Computed properties of Ta5VRhSb (Pmm2)

Ta5VRhSb was derived from V6RhSb (Pm-3) by replacing 83.3% of the V by Ta in an ordered pattern.

Method
The geometry is from PBEsol (our DFT code, 420 eV cutoff) under symmetry constraints. Single-point runs followed with the hybrid HSE06 (our DFT code) and r2SCAN (VASP). Values from the machine-learned potential MACE-MPA-0 follow a separate relaxation.

Computing times, on virtual CPUs of a shared AMD EPYC server
Method | k-points | One run
PBEsol (our DFT code) | 8×8×8 | 2.8 min on 2 CPUs
r2SCAN (VASP) | 8×8×8 | not given
HSE06 (our DFT code) | 8×8×8 | 3.1 min on 16 CPUs
MACE-MPA-0 | n/a | under 1 s on 1 CPU
One run is the wall time to compute the 8-atom cell from scratch, at fixed geometry with those k-points, plus any analysis of its bands, orbitals and charges, which differs between methods.

HSE06 tends to make a metal's bands too wide and its moments too large, so a GGA is often nearer to measurement. The density of states is a broadened average over interpolated bands, and can be 20% or more from the value at the Fermi level itself. The spins were started parallel, and another order may lie lower.

Structure
The crystal is orthorhombic (Pmm2). Its primitive cell in extended XYZ format, in Å:
8
Lattice="5.1382 0 0 0 5.1749 0 0 0 5.081" pbc="T T T"
Ta 1.265 0 2.515
Ta 3.874 0 2.515
Ta 2.569 1.273 5.062
Ta 2.569 3.902 5.062
Ta 0 2.587 3.881
V 0 2.587 1.307
Rh 0 0 0.02
Sb 2.569 2.587 2.503

Properties
Property | Method and value
Formation energy (eV/atom) | PBEsol gives −0.144, MACE-MPA-0 gives −0.177
Spin moment per atom (μB) | PBEsol gives 0.03, HSE06 gives 0.25, r2SCAN gives 0.19
Volume per atom (Å³) | PBEsol gives 16.89, MACE-MPA-0 gives 17.33
Bulk modulus (GPa) | MACE-MPA-0 gives 238
Density of states within 0.4 eV of E_F (states/eV per atom) | PBEsol gives 1.09, HSE06 gives 0.63, r2SCAN gives 0.90

It has no band gap in PBEsol, and the states at the Fermi level are mainly Ta d and V d. It has none in HSE06 either.

Stability
At 0 K, MACE-MPA-0 finds no imaginary vibration in a supercell of 64 atoms. Its PBEsol energy of mixing from V6RhSb and Ta6RhSb in the Pm-3 structure is +20 meV/atom.